Relaxed structures: Si6Ge3CSn2

Biaxial strain was applied to Si6Ge3CSn2 in the (010) plane. Positive strain is tensile. Indices refer to the conventional cell of the ordered crystal (P1). The atoms and the rest of the lattice relaxed, so that the only stress is the imposed one.

Si6Ge3CSn2 (P1), +1% biaxial strain in the (010) plane, relaxed in PBEsol:
12
Lattice="-6.7647 0.0039 0.0176 -2.3023 3.0288 5.5216 -1.141 6.6962 0.0145" pbc="T T T"
Si -0.005 0.008 0.006
Ge -7.019 4.423 0.542
Sn -4.472 4.873 0.937
Si -3 2.806 1.317
Si -6.816 1.517 1.945
C -7.901 3.144 1.928
Si -4.541 1.703 2.687
Ge -4.781 6.254 3.051
Sn -2.268 6.449 3.613
Si -7.909 4.05 3.702
Ge -5.724 4.746 4.675
Si -4.495 2.736 4.752

Si6Ge3CSn2 (P1), +2% biaxial strain in the (010) plane, relaxed in PBEsol:
12
Lattice="-6.8317 0.0039 0.0443 -2.3466 3.071 5.4947 -1.1523 6.7625 0.0342" pbc="T T T"
Si -0.009 0.01 0.013
Ge -7.091 4.474 0.584
Sn -4.519 4.918 0.958
Si -3.04 2.834 1.323
Si -6.896 1.543 1.966
C -7.993 3.177 1.951
Si -4.596 1.722 2.685
Ge -4.833 6.33 3.058
Sn -2.303 6.519 3.607
Si -8.003 4.102 3.715
Si -4.555 2.774 4.742
Ge -5.79 4.795 4.659

Si6Ge3CSn2 (P1), +3% biaxial strain in the (010) plane, relaxed in PBEsol:
12
Lattice="-6.8987 0.0041 0.0593 -2.3817 3.1095 5.4707 -1.1636 6.8288 0.0472" pbc="T T T"
Si -0.014 0.014 0.014
Ge -7.159 4.525 0.608
Sn -4.564 4.962 0.972
Si -3.074 2.862 1.325
Si -6.97 1.568 1.974
C -8.079 3.208 1.96
Si -4.646 1.739 2.679
Ge -4.882 6.402 3.062
Sn -2.335 6.586 3.596
Si -8.09 4.149 3.715
Ge -5.853 4.84 4.643
Si -4.608 2.81 4.731

Si6Ge3CSn2 (P1), +3% biaxial strain in the (010) plane, other dimensions held, relaxed in PBEsol:
12
Lattice="-6.8986 0.004 0.0045 -2.3368 3.0815 5.5466 -1.1636 6.8288 0.0039" pbc="T T T"
Ge -7.15 4.518 0.536
Sn -4.555 4.965 0.936
Si -3.063 2.858 1.315
Si -6.956 1.552 1.943
C -8.06 3.2 1.918
Si -4.624 1.722 2.692
Ge -4.853 6.38 3.057
Sn -2.309 6.576 3.626
Si -8.061 4.133 3.7
Ge -5.813 4.822 4.671
Si -4.574 2.779 4.77
Si -2.356 3.096 5.546
